Relaxed structures: MoN

The crystal structure of MoN was changed from WC type to P63mc, P63/mmc or zinc blende. The composition was held, and the atoms and the lattice relaxed within each structure's symmetry.

MoN (F-43m), unstable to distortion according to a learned potential, relaxed in LDA (GPAW):
{"group": "F-43m", "cell": {"a": 4.561}, "sites": [["Mo", "4a", 0, 0, 0], ["N", "4d", 0.25, 0.25, 0.75]]}
